Relaxed structures: CaSi

In CaSi, every Ca atom was replaced by Sc or Sr. Each began in the structure of CaSi, and the atoms and the lattice relaxed within its symmetry.

CaSi (Cmcm), relaxed in LDA (ABINIT):
{"group": "Cmcm", "cell": {"a": 4.412, "b": 10.525, "c": 3.824}, "sites": [["Ca", "4c", 0, 0.1396, 0.75], ["Si", "4c", 0, 0.4306, 0.75]]}

CaSi (Cmcm), relaxed in revTPSS (VASP):
{"group": "Cmcm", "cell": {"a": 4.504, "b": 10.742, "c": 3.889}, "sites": [["Ca", "4c", 0, 0.139, 0.75], ["Si", "4c", 0, 0.431, 0.75]]}

ScSi (Cmcm), relaxed in PBEsol (VASP):
{"group": "Cmcm", "cell": {"a": 3.951, "b": 9.832, "c": 3.637}, "sites": [["Sc", "4c", 0, 0.1392, 0.75], ["Si", "4c", 0, 0.4187, 0.75]]}

ScSi (Cmcm), relaxed in LDA (ABINIT):
{"group": "Cmcm", "cell": {"a": 3.906, "b": 9.731, "c": 3.607}, "sites": [["Sc", "4c", 0, 0.139, 0.75], ["Si", "4c", 0, 0.4185, 0.75]]}

SrSi (Cmcm), relaxed in LDA (ABINIT):
{"group": "Cmcm", "cell": {"a": 4.691, "b": 11.144, "c": 3.958}, "sites": [["Si", "4c", 0, 0.4358, 0.75], ["Sr", "4c", 0, 0.1403, 0.75]]}

SrSi (Cmcm), relaxed in revTPSS (VASP):
{"group": "Cmcm", "cell": {"a": 4.776, "b": 11.385, "c": 4.038}, "sites": [["Si", "4c", 0, 0.4363, 0.75], ["Sr", "4c", 0, 0.1391, 0.75]]}

SrSi (Cmcm), held on the lattice of CaSi, relaxed in LDA (ABINIT):
{"group": "Cmcm", "cell": {"a": 4.412, "b": 10.524, "c": 3.825}, "sites": [["Si", "4c", 0, 0.4348, 0.75], ["Sr", "4c", 0, 0.1444, 0.75]]}
